Relaxed structures: Zr3CoBi

Films of Zr3CoBi were cut with (001), (010) or (100) faces. Each has the bulk's composition, and bare surfaces. Indices refer to the conventional cell of the ordered crystal (P21/m). The in-plane lattice was held at the bulk's, and all atoms relaxed.

Zr3CoBi (P21/m), relaxed in r2SCAN+rVV10:
{"group": "P2_1/m", "cell": {"a": 7.587, "b": 3.97, "c": 7.778, "beta": 116.38}, "sites": [["Bi", "2e", 0.3292, 0.25, 0.1983], ["Co", "2e", 0.0707, 0.75, 0.5811], ["Zr", "2e", 0.0348, 0.75, 0.2165], ["Zr", "2e", 0.3165, 0.25, 0.5843], ["Zr", "2e", 0.32, 0.75, 0.9054]]}

The (001) surface of Zr3CoBi (P21/m), 13.9 Å film, relaxed in r2SCAN:
20
Lattice="7.6192 0 0 0 3.9902 0 0 0 25.5983" pbc="T T F"
Zr 4.709 0.998 6.532
Bi 1.813 0.998 7.045
Zr 7.068 2.993 7.634
Co 5.607 0.998 8.622
Zr 3.693 2.993 8.716
Zr 0.495 0.998 9.923
Co 6.191 2.993 9.885
Zr 4.635 0.998 11.204
Bi 2.362 2.993 11.468
Zr 6.917 2.993 12.128
Zr 1.336 0.998 13.47
Bi 5.891 0.998 14.13
Zr 3.618 2.993 14.394
Co 2.062 0.998 15.713
Zr 0.138 2.993 15.675
Zr 4.56 0.998 16.882
Co 2.646 2.993 16.976
Zr 1.185 0.998 17.964
Bi 6.44 2.993 18.553
Zr 3.544 2.993 19.067

The (001) surface of Zr3CoBi (P21/m), 13.9 Å film, relaxed in PBEsol:
20
Lattice="7.5204 0 0 0 3.9389 0 0 0 25.5983" pbc="T T F"
Zr 4.691 0.985 6.577
Bi 1.802 0.985 7.047
Zr 7.018 2.954 7.67
Co 5.54 0.985 8.671
Zr 3.626 2.954 8.733
Zr 0.532 0.985 9.925
Co 6.089 2.954 9.904
Zr 4.573 0.985 11.215
Bi 2.332 2.954 11.48
Zr 6.834 2.954 12.127
Zr 1.312 0.985 13.471
Bi 5.814 0.985 14.118
Zr 3.573 2.954 14.383
Co 2.057 0.985 15.694
Zr 0.093 2.954 15.673
Zr 4.52 0.985 16.865
Co 2.606 2.954 16.927
Zr 1.128 0.985 17.928
Bi 6.344 2.954 18.551
Zr 3.455 2.954 19.021

The (001) surface of Zr3CoBi (P21/m), 13.9 Å film, relaxed in r2SCAN+rVV10:
20
Lattice="7.5878 0 0 0 3.9702 0 0 0 25.5983" pbc="T T F"
Zr 4.699 0.993 6.537
Bi 1.808 0.993 7.05
Zr 7.05 2.978 7.642
Co 5.583 0.993 8.634
Zr 3.667 2.978 8.725
Zr 0.509 0.993 9.927
Co 6.157 2.978 9.891
Zr 4.61 0.993 11.215
Bi 2.349 2.978 11.473
Zr 6.889 2.978 12.128
Zr 1.33 0.993 13.471
Bi 5.869 0.993 14.126
Zr 3.609 2.978 14.383
Co 2.062 0.993 15.708
Zr 0.123 2.978 15.672
Zr 4.552 0.993 16.873
Co 2.636 2.978 16.965
Zr 1.169 0.993 17.957
Bi 6.411 2.978 18.548
Zr 3.519 2.978 19.062

The (010) surface of Zr3CoBi (P21/m), 7.9 Å film, relaxed in r2SCAN:
20
Lattice="7.7988 -0.0185 0 -3.3694 6.8337 0 0 0 18.9193" pbc="T T F"
Bi 0.395 2.077 6.262
Zr -1.357 4.515 6.369
Co 0.099 6.164 6.658
Zr 3.359 1.905 6.801
Zr 2.496 6.69 6.755
Bi 4.003 4.591 8.179
Co 4.354 0.567 8.548
Zr 6.134 2.265 8.523
Zr 0.909 4.483 8.546
Zr 1.521 0.24 8.561
Zr 3.52 2.332 10.374
Zr -1.705 4.55 10.397
Co 0.076 6.248 10.371
Zr 2.908 6.575 10.358
Bi 0.426 2.224 10.741
Zr 1.07 4.911 12.118
Zr 1.934 0.125 12.164
Co 4.33 0.651 12.261
Zr 5.786 2.3 12.55
Bi 4.034 4.738 12.657

The (010) surface of Zr3CoBi (P21/m), 7.9 Å film, relaxed in PBEsol:
20
Lattice="7.76 -0.0012 0 -3.3377 6.7391 0 0 0 18.9193" pbc="T T F"
Bi 0.422 2.074 6.279
Zr -1.413 4.442 6.412
Co 0.082 6.112 6.654
Zr 3.363 1.939 6.841
Zr 2.527 6.634 6.79
Bi 3.96 4.551 8.246
Zr 1.533 0.213 8.538
Co 4.324 0.559 8.548
Zr 6.127 2.261 8.518
Zr 0.894 4.432 8.519
Zr 3.528 2.306 10.4
Zr -1.705 4.477 10.401
Co 0.098 6.179 10.372
Zr 2.89 6.525 10.381
Bi 0.462 2.187 10.673
Zr 1.896 0.104 12.129
Zr 1.06 4.799 12.078
Co 4.34 0.626 12.265
Zr 5.836 2.296 12.507
Bi 4 4.664 12.64

The (010) surface of Zr3CoBi (P21/m), 7.9 Å film, relaxed in r2SCAN+rVV10:
20
Lattice="7.7779 -0.0152 0 -3.3576 6.8045 0 0 0 18.9193" pbc="T T F"
Bi 0.398 2.074 6.269
Zr -1.367 4.501 6.372
Co 0.104 6.142 6.656
Zr 3.355 1.912 6.802
Zr 2.503 6.665 6.753
Bi 3.991 4.577 8.196
Co 4.339 0.565 8.547
Zr 6.119 2.259 8.522
Zr 0.908 4.463 8.542
Zr 1.519 0.239 8.558
Zr 3.512 2.326 10.377
Zr -1.698 4.531 10.397
Co 0.081 6.225 10.372
Zr 2.902 6.551 10.361
Bi 0.43 2.212 10.723
Zr 1.065 4.877 12.117
Zr 1.917 0.124 12.166
Co 4.316 0.647 12.264
Zr 5.787 2.289 12.547
Bi 4.023 4.715 12.65

The (100) surface of Zr3CoBi (P21/m), 13.5 Å film, relaxed in r2SCAN:
20
Lattice="3.9902 0 0 0 7.7988 0 0 0 24.1529" pbc="T T F"
Bi 2.993 3.86 6.279
Zr 0.998 6.066 6.436
Zr 2.993 0.897 6.815
Co 0.998 0.061 8.056
Zr 0.998 2.944 8.46
Zr 2.993 5.939 8.801
Co 2.993 0.914 9.196
Zr 0.998 0.162 10.761
Zr 2.993 2.685 10.854
Bi 0.998 4.924 10.933
Bi 2.993 0.614 13.22
Zr 0.998 2.852 13.299
Zr 2.993 5.376 13.392
Co 0.998 4.624 14.957
Zr 0.998 7.397 15.352
Zr 2.993 2.593 15.693
Co 2.993 5.476 16.097
Zr 0.998 4.641 17.338
Zr 2.993 7.27 17.717
Bi 0.998 1.678 17.874

The (100) surface of Zr3CoBi (P21/m), 13.5 Å film, relaxed in PBEsol:
20
Lattice="3.9389 0 0 0 7.76 0 0 0 24.1529" pbc="T T F"
Bi 2.954 3.848 6.359
Zr 0.985 6.056 6.505
Zr 2.954 0.901 6.861
Co 0.985 0.062 8.136
Zr 0.985 2.908 8.516
Zr 2.954 5.919 8.844
Co 2.954 0.9 9.246
Zr 0.985 0.125 10.831
Zr 2.954 2.66 10.877
Bi 0.985 4.885 10.932
Bi 2.954 0.625 13.221
Zr 0.985 2.85 13.275
Zr 2.954 5.385 13.322
Co 0.985 4.61 14.907
Zr 0.985 7.35 15.309
Zr 2.954 2.602 15.636
Co 2.954 5.448 16.017
Zr 0.985 4.609 17.292
Zr 2.954 7.214 17.648
Bi 0.985 1.662 17.794

The (100) surface of Zr3CoBi (P21/m), 13.5 Å film, relaxed in r2SCAN+rVV10:
20
Lattice="3.9702 0 0 0 7.7779 0 0 0 24.1529" pbc="T T F"
Bi 2.978 3.849 6.297
Zr 0.993 6.054 6.445
Zr 2.978 0.895 6.822
Co 0.993 0.062 8.076
Zr 0.993 2.935 8.473
Zr 2.978 5.92 8.815
Co 2.978 0.908 9.208
Zr 0.993 0.15 10.785
Zr 2.978 2.673 10.86
Bi 0.993 4.908 10.935
Bi 2.978 0.614 13.218
Zr 0.993 2.85 13.293
Zr 2.978 5.372 13.368
Co 0.993 4.615 14.945
Zr 0.993 7.38 15.338
Zr 2.978 2.588 15.68
Co 2.978 5.46 16.077
Zr 0.993 4.627 17.331
Zr 2.978 7.246 17.708
Bi 0.993 1.674 17.856
